Crystal record: AgCoAl (R3m)

This crystal was modelled from AgCuIn (R3m; itself made from Ag by substitution) by replacing In by Al, then replacing Cu by Co.

How was it computed?
PBE: plane-wave DFT (GPAW), gave the structure
SevenNet-l3i5: machine-learned potential, relaxed for itself
r2SCAN: meta-GGA DFT (VASP), at the PBE geometry
PBEsol: plane-wave DFT (VASP), relaxed for itself

Computing times, on virtual CPUs of a shared server
Method | k-points | One run
PBE (GPAW) | 16×16×16 | 10 min on 8 CPUs
PBEsol (VASP) | 16×16×16 | not given
r2SCAN (VASP) | 16×16×16 | not given
SevenNet-l3i5 | n/a | under 1 s on 1 CPU
One run is the wall time to compute the 3-atom cell from scratch, at fixed geometry with those k-points, plus any analysis of its bands, orbitals and charges, which differs between methods.

The density of states is a broadened average over interpolated bands, and can be 20% or more from the value at the Fermi level itself. The Fermi velocity is from interpolated bands, which at times puts it 10 to 20% too low. The spins were started parallel, and another order may lie lower.

Where are the atoms?
The crystal is trigonal, R3m (No. 160, hexagonal axes), with a = 2.822 Å, c = 18.973 Å. Its sites are Co 3a (0, 0, 0.7850); Ag 3a (0, 0, 0.0010); Al 3a (0, 0, 0.2140).

What does the calculation predict?
Property | Method and value
Formation energy (eV/atom) | PBE gives 0.044, SevenNet-l3i5 gives 0.064, PBEsol gives 0.035
Spin moment per atom (μB) | PBE gives 0.39, r2SCAN gives 0.46, PBEsol gives 0.31
Volume per atom (Å³) | PBE gives 14.54, SevenNet-l3i5 gives 14.93, PBEsol gives 13.81
Bulk modulus (GPa) | SevenNet-l3i5 gives 132
Density of states at E_F (states/eV per atom) | PBE gives 0.67, r2SCAN gives 0.31, PBEsol gives 0.74
Mean Fermi velocity (10⁵ m/s) | PBE gives 3.3, r2SCAN gives 6.6, PBEsol gives 3.2

It has no band gap in PBE, and the states at the Fermi level are mainly Co d.

What is known of its stability?
At 0 K, SevenNet-l3i5 finds it unstable, with imaginary vibration in a supercell of 12 atoms (down to 57i cm⁻¹). In PBE it is unstable against its elements.